Relaxed structures: LaTaN2O

One point defect at a time was put into LaTaN2O: La vacancy; Ta vacancy; O interstitial. The perfect cell has 40 atoms. Its lattice was held, and the atoms relaxed.

LaTaN2O (Pbcm), relaxed in r2SCAN:
{"group": "Pbcm", "cell": {"a": 5.694, "b": 5.665, "c": 8.179}, "sites": [["La", "4c", 0.2416, 0.75, 0], ["N", "4c", 0.221, 0.25, 0], ["N", "4d", 0.4482, 0.5469, 0.75], ["O", "4d", 0.0639, 0.5707, 0.25], ["Ta", "4d", 0.2631, 0.2459, 0.25]]}

LaTaN2O (Pbcm), relaxed in r2SCAN+D3(BJ):
{"group": "Pbcm", "cell": {"a": 5.674, "b": 5.646, "c": 8.164}, "sites": [["La", "4c", 0.2428, 0.75, 0], ["N", "4c", 0.2209, 0.25, 0], ["N", "4d", 0.4477, 0.5474, 0.75], ["O", "4d", 0.0646, 0.5711, 0.25], ["Ta", "4d", 0.2625, 0.2463, 0.25]]}

A neutral La vacancy in LaTaN2O (Pbcm), 40-atom cell, spin-polarized, relaxed in r2SCAN:
39
Lattice="-5.6941 -5.6655 -0.0129 5.6941 -5.6655 0.0129 -0.0186 -5.6655 8.1785" pbc="T T T"
La -1.345 -9.915 -0.003
N 1.378 -9.915 0.003
N -1.253 -6.97 0.004
La -1.431 -4.249 -0.003
N 1.153 -4.249 0.003
La 1.372 -1.44 0.049
N -2.61 -8.705 1.924
N -3.101 -5.862 1.948
N 2.644 -5.837 1.86
O -0.33 -10.952 2.022
O 0.231 -8.222 2.004
Ta -1.458 -7.092 2.035
O 0.336 -2.421 2.033
Ta 1.499 -9.822 2.112
N 3.151 -8.756 2.058
Ta 4.166 -7.096 2.103
Ta 1.48 -4.303 2.057
O -0.352 -5.253 2.159
La -1.407 -9.913 4.045
N -1.229 -12.747 4.087
La 1.367 -12.747 4.092
N 1.405 -10.113 4.095
N -4.289 -9.716 4.077
N -1.623 -7.082 4.086
La -1.407 -4.251 4.127
O -0.36 -8.911 6.018
Ta -1.538 -12.733 6.081
O 0.327 -11.743 6.147
N -2.553 -11.073 6.122
Ta -4.204 -10.007 6.061
Ta 1.47 -9.861 6.128
Ta -1.467 -7.071 6.137
O -0.339 -14.542 6.155
N -3.111 -8.301 6.216
O 0.222 -5.942 6.175
N 3.074 -11.124 6.256
N 2.634 -8.327 6.33
La 1.353 -12.724 8.135
N -1.272 -7.194 8.169

A neutral La vacancy in LaTaN2O (Pbcm), 40-atom cell, spin-polarized, relaxed in PBEsol:
39
Lattice="-5.6533 -5.6224 -0.0128 5.6533 -5.6224 0.0128 -0.0185 -5.6224 8.1546" pbc="T T T"
La -1.358 -9.839 -0.003
N 1.304 -9.839 0.003
La -1.438 -4.217 -0.003
N 1.095 -4.217 0.002
N -1.186 -1.516 -0.001
La 1.39 -1.419 0.039
N 2.624 -5.791 1.833
N -2.579 -8.644 1.894
N -3.089 -5.83 1.916
O -0.36 -10.833 2.047
N 3.124 -8.688 2.03
O 0.259 -8.126 2.022
Ta -1.43 -7.023 2.032
Ta 1.45 -4.252 2.031
O 0.371 -2.374 2.043
Ta 1.463 -9.765 2.102
Ta 4.161 -7.034 2.086
O -0.382 -5.181 2.174
La -1.458 -9.833 4.029
N -1.218 -12.65 4.075
La 1.394 -12.65 4.08
N 1.433 -10.042 4.09
La 4.195 -9.845 4.132
N -4.22 -9.637 4.058
N -1.617 -7.028 4.074
Ta -4.199 -9.914 6.047
O -0.391 -8.874 5.979
O -0.37 -14.468 6.106
Ta -1.501 -12.645 6.075
O 0.361 -11.682 6.113
N -2.539 -10.991 6.126
Ta 1.44 -9.804 6.13
Ta -1.439 -7.033 6.116
O 0.25 -5.93 6.134
N -3.099 -8.226 6.225
N 3.064 -11.034 6.261
N 2.614 -8.265 6.333
La 1.372 -12.637 8.122
N -1.204 -12.54 8.15

A neutral La vacancy in LaTaN2O (Pbcm), 40-atom cell, spin-polarized, relaxed in r2SCAN+D3(BJ):
39
Lattice="-5.6739 -5.6463 -0.0129 5.6739 -5.6463 0.0129 -0.0185 -5.6463 8.1636" pbc="T T T"
La -1.347 -9.881 -0.003
N 1.369 -9.881 0.003
N -1.247 -6.949 0.004
La -1.428 -4.235 -0.003
N 1.147 -4.235 0.003
La 1.372 -1.434 0.048
N -2.597 -8.681 1.921
N -3.094 -5.847 1.945
N 2.629 -5.823 1.856
O -0.332 -10.913 2.019
O 0.24 -8.184 2.008
Ta -1.448 -7.064 2.033
O 0.34 -2.412 2.029
Ta 1.49 -9.787 2.108
N 3.145 -8.733 2.052
Ta 4.152 -7.071 2.1
Ta 1.471 -4.286 2.055
O -0.356 -5.233 2.157
La -1.41 -9.881 4.036
N -1.225 -12.704 4.079
La 1.367 -12.704 4.085
N 1.401 -10.078 4.088
La 4.264 -9.881 4.134
N -4.273 -9.684 4.069
N -1.619 -7.058 4.078
Ta -4.193 -9.975 6.049
O -0.364 -8.882 6.005
O -0.341 -14.495 6.143
Ta -1.53 -12.691 6.069
O 0.33 -11.704 6.136
N -2.538 -11.029 6.113
Ta 1.462 -9.829 6.116
Ta -1.457 -7.052 6.124
N 3.068 -11.081 6.244
N -3.104 -8.268 6.205
O 0.23 -5.931 6.157
N 2.619 -8.293 6.319
La 1.354 -12.682 8.122
N -1.266 -7.167 8.154

A neutral Ta vacancy in LaTaN2O (Pbcm), 40-atom cell, spin-polarized, relaxed in r2SCAN:
39
Lattice="-5.6941 -5.6655 -0.0129 5.6941 -5.6655 0.0129 -0.0186 -5.6655 8.1785" pbc="T T T"
La -1.532 -4.274 0.033
N 1.21 -4.242 0.023
N -1.313 -1.56 0.007
La -1.263 -9.892 0.08
La 1.404 -7.209 0.062
La -4.319 -6.953 0.082
O -0.432 -11.045 2.044
N -2.575 -8.717 2.039
O 0.289 -7.98 2.045
Ta -1.45 -7.062 2.041
N -3.075 -5.868 2.038
O -0.371 -5.2 2.044
Ta 1.483 -4.257 2.048
O 0.403 -2.391 2.046
N 3.128 -8.745 2.052
Ta 4.21 -7.082 2.054
N 2.537 -5.903 2.05
La 1.367 -12.618 4.001
La -1.272 -9.892 4.004
La 1.395 -7.209 4.034
La 4.153 -9.939 4.062
N 4.372 -7.226 4.089
N -1.297 -7.028 4.101
N 1.201 -4.242 4.072
N 1.452 -9.887 4.183
N -2.574 -11.096 6.002
Ta -4.236 -9.914 5.998
N -3.149 -8.253 6.048
Ta -1.527 -12.742 6.129
O 0.331 -11.736 6.076
O -0.364 -8.925 6.066
Ta -1.527 -7.076 6.132
O -0.365 -14.591 6.2
N 2.545 -8.253 6.219
O 0.331 -6.07 6.193
N 3.119 -11.096 6.267
Ta 1.457 -9.914 6.263
N -4.251 -9.887 8.079
N -1.306 -12.694 8.161

A neutral Ta vacancy in LaTaN2O (Pbcm), 40-atom cell, spin-polarized, relaxed in PBEsol:
39
Lattice="-5.6533 -5.6224 -0.0128 5.6533 -5.6224 0.0128 -0.0185 -5.6224 8.1546" pbc="T T T"
N 1.176 -4.247 0.037
N -1.265 -1.517 -0.002
La -1.269 -9.821 0.084
La 1.409 -7.148 0.061
La -4.263 -6.868 0.08
La -1.558 -4.225 0.05
O -0.432 -10.933 2.038
N -2.543 -8.661 2.033
N 3.132 -8.693 2.046
O 0.321 -7.903 2.039
Ta -1.426 -6.989 2.035
Ta 4.187 -7.034 2.048
N 2.519 -5.872 2.044
N -3.055 -5.807 2.032
O -0.401 -5.139 2.038
Ta 1.46 -4.204 2.042
O 0.429 -2.349 2.04
La 1.382 -12.491 3.991
La -1.277 -9.821 3.987
La 4.087 -9.847 4.033
La 1.4 -7.148 4.023
N 1.167 -4.247 4.046
N -1.275 -12.761 4.073
N -1.279 -6.984 4.085
N 1.386 -9.845 4.195
N -2.542 -10.997 5.984
Ta -4.225 -9.839 5.999
N -3.139 -8.176 6.027
Ta -1.488 -12.647 6.106
O 0.37 -11.695 6.098
O -0.404 -8.887 6.077
Ta -1.488 -7.025 6.119
O 0.37 -6.072 6.136
O -0.405 -14.51 6.153
N 3.11 -10.997 6.249
Ta 1.428 -9.839 6.226
N 2.514 -8.176 6.204
N -4.276 -9.845 8.031
N -1.288 -12.606 8.141

A neutral Ta vacancy in LaTaN2O (Pbcm), 40-atom cell, spin-polarized, relaxed in r2SCAN+D3(BJ):
39
Lattice="-5.6739 -5.6463 -0.0129 5.6739 -5.6463 0.0129 -0.0185 -5.6463 8.1636" pbc="T T T"
La -1.528 -4.26 0.03
N 1.204 -4.23 0.023
N -1.309 -1.56 0.008
La -1.26 -9.858 0.084
La 1.402 -7.183 0.062
La -4.298 -6.93 0.082
O -0.42 -11.01 2.04
N -2.567 -8.687 2.035
N 3.106 -8.721 2.048
O 0.287 -7.963 2.042
Ta -1.444 -7.033 2.038
N 2.53 -5.885 2.047
N -3.067 -5.838 2.034
O -0.371 -5.184 2.04
Ta 1.475 -4.241 2.044
O 0.401 -2.387 2.042
Ta 4.197 -7.059 2.05
La 1.367 -12.576 3.993
La -1.269 -9.858 3.992
La 1.393 -7.183 4.026
La 4.136 -9.906 4.058
N 4.355 -7.206 4.081
N -1.294 -7.003 4.093
N 1.195 -4.23 4.065
N 1.446 -9.855 4.171
N -2.559 -11.05 5.989
Ta -4.222 -9.881 5.99
N -3.144 -8.217 6.038
Ta -1.518 -12.7 6.117
O 0.335 -11.698 6.065
O -0.368 -8.896 6.054
Ta -1.518 -7.054 6.121
O -0.368 -14.542 6.19
Ta 1.452 -9.881 6.249
N 2.529 -8.217 6.206
O 0.334 -6.052 6.182
N 3.115 -11.05 6.258
N -1.303 -12.649 8.147
N -4.236 -9.855 8.069

A neutral O interstitial in LaTaN2O (Pbcm), 40-atom cell, relaxed in r2SCAN:
41
Lattice="-5.6941 -5.6655 -0.0129 5.6941 -5.6655 0.0129 -0.0186 -5.6655 8.1785" pbc="T T T"
La 1.383 -7.012 0.02
N 1.257 -4.262 0.019
N -1.19 -1.391 0.039
La 1.38 -1.403 0.034
N -2.541 -8.694 1.8
Ta 1.505 -9.893 2.035
N 3.113 -8.701 2
Ta -1.498 -7.083 2.017
Ta 4.198 -7.051 2.05
N -3.126 -5.872 2.011
O -0.401 -5.236 1.959
Ta 1.466 -4.241 2.021
O -0.328 -10.907 2.073
O 0.351 -8.09 2.051
N 2.584 -5.855 2.09
O 0.37 -2.453 2.139
O -3.687 -9.293 4.031
N -1.288 -12.744 4.078
La 1.384 -12.585 4.107
La -1.298 -9.876 4.063
N 1.349 -9.878 4.086
La 4.208 -9.841 4.066
N -1.346 -7.11 4.082
La 1.409 -7.096 4.127
N 0.959 -4.625 4.093
O -0.301 -14.51 6.05
Ta -1.497 -12.67 6.132
O 0.352 -11.657 6.08
N -2.579 -11.037 6.055
O -0.327 -8.868 6.119
Ta -1.509 -7.039 6.144
N 3.13 -11.048 6.159
Ta -4.222 -9.868 6.181
Ta 1.499 -9.855 6.172
N 2.585 -8.226 6.184
O 0.357 -6.098 6.194
N -3.117 -8.2 6.336
La -1.386 -15.536 8.147
N -1.203 -12.682 8.123
N 1.233 -15.608 8.15
La -1.426 -9.87 8.152

A neutral O interstitial in LaTaN2O (Pbcm), 40-atom cell, relaxed in PBEsol:
41
Lattice="-5.6533 -5.6224 -0.0128 5.6533 -5.6224 0.0128 -0.0185 -5.6224 8.1546" pbc="T T T"
La -4.257 -7.016 0.022
La 1.395 -6.955 0.022
N 1.24 -4.241 0.021
N -1.165 -1.376 0.035
N -2.521 -8.634 1.808
Ta 1.474 -9.808 2.015
N 3.098 -8.635 1.991
O 0.378 -7.996 2.046
Ta -1.472 -7.016 2.016
Ta 4.187 -6.99 2.043
N -3.114 -5.83 2.016
O -0.436 -5.163 1.954
Ta 1.443 -4.2 2.013
O -0.36 -10.787 2.06
N 2.559 -5.814 2.096
O 0.397 -2.398 2.13
La -1.305 -9.794 4.048
N -1.257 -12.653 4.066
La 1.401 -12.476 4.094
N 1.321 -9.801 4.076
La 4.15 -9.765 4.05
O -3.686 -9.22 4.053
N -1.318 -7.064 4.07
La 1.427 -7.046 4.112
N 0.93 -4.595 4.067
O -0.331 -14.432 6.032
N -2.551 -10.951 6.02
Ta -1.467 -12.583 6.113
O 0.382 -11.603 6.072
N 3.119 -10.959 6.131
Ta -4.209 -9.81 6.145
Ta 1.472 -9.786 6.15
O -0.352 -8.83 6.107
Ta -1.484 -6.993 6.128
N 2.56 -8.159 6.168
O 0.392 -6.079 6.175
N -3.097 -8.139 6.326
N 1.219 -15.498 8.127
La -1.396 -15.417 8.118
N -1.187 -12.59 8.105
La -1.444 -9.792 8.121

A neutral O interstitial in LaTaN2O (Pbcm), 40-atom cell, relaxed in r2SCAN+D3(BJ):
41
Lattice="-5.6739 -5.6463 -0.0129 5.6739 -5.6463 0.0129 -0.0185 -5.6463 8.1636" pbc="T T T"
La 1.384 -6.99 0.02
N 1.252 -4.245 0.02
N -1.185 -1.386 0.038
La 1.383 -1.4 0.034
N -2.53 -8.669 1.803
Ta 1.496 -9.858 2.026
N 3.104 -8.674 1.997
O 0.353 -8.06 2.048
Ta -1.49 -7.057 2.015
Ta 4.188 -7.027 2.046
N -3.118 -5.855 2.009
O -0.405 -5.216 1.953
Ta 1.459 -4.226 2.018
O -0.331 -10.867 2.066
N 2.573 -5.838 2.088
O 0.371 -2.441 2.137
O -3.68 -9.261 4.034
N -1.28 -12.696 4.071
La 1.385 -12.54 4.101
La -1.297 -9.844 4.054
N 1.342 -9.844 4.079
La 4.186 -9.811 4.058
N -1.338 -7.081 4.074
La 1.411 -7.076 4.118
N 0.949 -4.614 4.082
O -0.305 -14.461 6.036
N -2.567 -10.997 6.041
Ta -1.488 -12.631 6.12
O 0.355 -11.619 6.074
N 3.122 -11.007 6.147
O -0.329 -8.838 6.107
Ta -1.501 -7.018 6.133
Ta -4.21 -9.839 6.163
Ta 1.491 -9.824 6.161
N 2.573 -8.195 6.172
O 0.362 -6.076 6.187
N -3.107 -8.169 6.324
N 1.231 -15.551 8.135
La -1.385 -15.484 8.131
N -1.201 -12.642 8.11
La -1.428 -9.837 8.135
